Relaxed structures: Er2BiO2

In Er2BiO2, every Er atom was replaced by Y or Nd. Each began in the structure of Er2BiO2, and the atoms and the lattice relaxed within its symmetry.

Er2BiO2 (I4/mmm), spin-polarized, relaxed in HSEsol (our DFT code):
{"group": "I4/mmm", "cell": {"a": 3.792, "c": 13.351}, "sites": [["Bi", "2a", 0, 0, 0], ["Er", "4e", 0, 0, 0.3325], ["O", "4d", 0, 0.5, 0.25]]}

Y2BiO2 (I4/mmm), relaxed in r2SCAN-L (VASP):
{"group": "I4/mmm", "cell": {"a": 3.87, "c": 13.442}, "sites": [["Bi", "2a", 0, 0, 0], ["O", "4d", 0, 0.5, 0.25], ["Y", "4e", 0, 0, 0.3317]]}

Nd2BiO2 (I4/mmm), spin-polarized, relaxed in r2SCAN (our DFT code):
{"group": "I4/mmm", "cell": {"a": 3.986, "c": 14.205}, "sites": [["Bi", "2a", 0, 0, 0], ["Nd", "4e", 0, 0, 0.3318], ["O", "4d", 0, 0.5, 0.25]]}

Nd2BiO2 (I4/mmm), spin-polarized, relaxed in HSEsol (our DFT code):
{"group": "I4/mmm", "cell": {"a": 3.942, "c": 14.112}, "sites": [["Bi", "2a", 0, 0, 0], ["Nd", "4e", 0, 0, 0.3311], ["O", "4d", 0, 0.5, 0.25]]}
